Relaxed structures: U3Pd3Sb4

In U3Pd3Sb4, one Sb atom in 16 was replaced by Sn or Bi. All runs used one cell of 40 atoms, in which the atoms and the lattice relaxed.

Sn substituting for Sb in U3Pd3Sb4 (I-43d), 1 in 16, spin-polarized, relaxed in PBEsol:
{"group": "R3", "cell": {"a": 13.554, "c": 16.595}, "sites": [["Pd", "9b", 0.1664, 0.708, 0.2084], ["Pd", "9b", 0.1664, 0.7081, 0.7084], ["Pd", "9b", 0.1666, 0.4583, 0.9583], ["Pd", "9b", 0.1667, 0.459, 0.4582], ["Sb", "3a", 0, 0, 0.0875], ["Sb", "3a", 0, 0, 0.3383], ["Sb", "3a", 0, 0, 0.5888], ["Sb", "9b", 0.1077, 0.7154, 0.0538], ["Sb", "9b", 0.1078, 0.3925, 0.8038], ["Sb", "9b", 0.1079, 0.3923, 0.3039], ["Sb", "9b", 0.1087, 0.7156, 0.5537], ["Sn", "3a", 0, 0, 0.8397], ["U", "9b", 0.041, 0.8333, 0.7088], ["U", "9b", 0.0415, 0.2086, 0.9579], ["U", "9b", 0.0416, 0.8333, 0.2082], ["U", "9b", 0.0417, 0.2081, 0.4585]]}

Bi substituting for Sb in U3Pd3Sb4 (I-43d), 1 in 16, spin-polarized, relaxed in PBEsol:
{"group": "R3", "cell": {"a": 13.587, "c": 16.606}, "sites": [["Bi", "3a", 0, 0, 0.8401], ["Pd", "9b", 0.1639, 0.4535, 0.458], ["Pd", "9b", 0.1663, 0.7076, 0.2083], ["Pd", "9b", 0.1667, 0.4591, 0.9583], ["Pd", "9b", 0.1667, 0.7078, 0.7079], ["Sb", "3a", 0, 0, 0.0881], ["Sb", "3a", 0, 0, 0.3382], ["Sb", "3a", 0, 0, 0.5888], ["Sb", "9b", 0.1077, 0.7154, 0.5537], ["Sb", "9b", 0.108, 0.7157, 0.0538], ["Sb", "9b", 0.1085, 0.3927, 0.8039], ["Sb", "9b", 0.1086, 0.3922, 0.3034], ["U", "9b", 0.0414, 0.2076, 0.4583], ["U", "9b", 0.0418, 0.8333, 0.2082], ["U", "9b", 0.0422, 0.2112, 0.9595], ["U", "9b", 0.0426, 0.833, 0.7081]]}
